Relaxed structures: Zn5S2Se2Te

Films of Zn5S2Se2Te with (11-20) faces were cut to different thicknesses. Each has the bulk's composition, and bare surfaces. Indices refer to the conventional cell of the ordered crystal (R3m). The in-plane lattice was held at the bulk's, and all atoms relaxed.

Zn5S2Se2Te (R3m), relaxed in PBE (Quantum ESPRESSO):
{"group": "R3m", "cell": {"a": 4.032, "c": 49.541}, "sites": [["S", "3a", 0, 0, 0.0811], ["S", "3a", 0, 0, 0.2187], ["Se", "3a", 0, 0, 0.6835], ["Se", "3a", 0, 0, 0.95], ["Te", "3a", 0, 0, 0.484], ["Zn", "3a", 0, 0, 0.1282], ["Zn", "3a", 0, 0, 0.2662], ["Zn", "3a", 0, 0, 0.5379], ["Zn", "3a", 0, 0, 0.7338], ["Zn", "3a", 0, 0, 0.9999]]}

The (11-20) surface of Zn5S2Se2Te (R3m), 4.0 Å film, relaxed in PBE (Quantum ESPRESSO):
20
Lattice="16.6768 0.0003 0 -0.9751 6.9159 0 0 0 15.0184" pbc="T T F"
Te 9.008 0.212 6.039
Se 1.876 3.662 6.288
Se 14.954 5.425 6.337
S 5.373 1.99 6.541
S 12.025 2.858 6.538
Zn 6.658 0.202 7.163
Zn 9.889 2.366 7.211
Zn -0.374 3.595 7.157
Zn 12.787 4.889 7.241
Zn 3.2 1.89 7.253
Zn 13.275 1.431 7.778
Zn 2.713 5.348 7.765
Zn 9.402 5.824 7.807
Zn 0.113 0.137 7.862
Zn 6.171 3.66 7.856
S 4.885 5.448 8.477
S 11.537 6.316 8.481
Se 2.363 0.204 8.73
Se 15.442 1.967 8.682
Te 8.521 3.67 8.98

The (11-20) surface of Zn5S2Se2Te (R3m), 6.1 Å film, relaxed in PBE (Quantum ESPRESSO):
30
Lattice="16.6768 0.0003 0 -0.9751 6.9159 0 0 0 17.0368" pbc="T T F"
Te 8.134 6.837 6.124
Se 1.989 3.918 6.345
Se 14.948 5.673 6.371
S 5.418 2.018 6.509
S 12.198 2.756 6.493
Zn 10.002 2.248 6.774
Zn 3.181 1.921 6.94
Zn -0.344 3.766 6.899
Zn 6.644 0.139 6.962
Zn 12.756 4.907 7.009
Se 2.321 0.273 8.518
Zn 12.985 1.816 8.518
Se 15.482 2.131 8.518
Zn 5.926 3.156 8.518
Te 8.578 3.556 8.518
Zn 2.596 5.009 8.518
S 4.954 5.418 8.518
Zn 9.158 6.131 8.518
S 11.581 6.307 8.518
Zn 15.529 6.767 8.518
Zn 12.756 4.907 10.028
Zn 6.644 0.139 10.075
Zn 3.181 1.921 10.097
Zn -0.344 3.766 10.138
Zn 10.002 2.248 10.263
S 5.418 2.018 10.528
S 12.198 2.756 10.544
Se 1.989 3.918 10.691
Se 14.948 5.673 10.666
Te 8.134 6.837 10.913

The (11-20) surface of Zn5S2Se2Te (R3m), 8.1 Å film, relaxed in PBE (Quantum ESPRESSO):
40
Lattice="16.6768 0.0003 0 -0.9751 6.9159 0 0 0 19.0553" pbc="T T F"
Te 8.104 6.911 5.977
Se 1.978 3.85 6.295
Se 14.981 5.629 6.356
S 12.182 2.805 6.529
S 5.446 2.008 6.567
Zn 9.994 2.251 6.833
Zn 3.218 1.932 7.049
Zn -0.326 3.743 6.982
Zn 6.694 0.145 7.06
Zn 12.813 4.922 7.129
Zn 9.256 6.107 8.228
Zn 2.606 5.041 8.355
Zn 15.622 6.815 8.397
Zn 12.985 1.796 8.465
Zn 5.964 3.225 8.481
Se 2.383 0.295 8.609
Se 15.472 2.115 8.561
Te 8.615 3.586 8.574
S 4.945 5.428 8.554
S 11.612 6.322 8.555
Se 1.896 3.753 10.447
Te 9.102 0.128 10.482
S 5.433 1.97 10.501
S 12.1 2.864 10.5
Se 14.984 5.573 10.495
Zn 12.498 5.254 10.59
Zn 5.477 6.683 10.575
Zn 3.093 1.583 10.7
Zn 16.109 3.357 10.659
Zn 9.743 2.649 10.827
Zn 13.3 1.464 11.926
Zn 6.206 3.603 11.996
Zn 2.73 5.39 12.006
Zn 0.161 0.285 12.074
Zn 9.506 5.709 12.222
S 4.958 5.466 12.489
S 11.695 6.263 12.526
Se 15.469 2.171 12.699
Se 2.465 0.392 12.76
Te 8.592 3.453 13.078
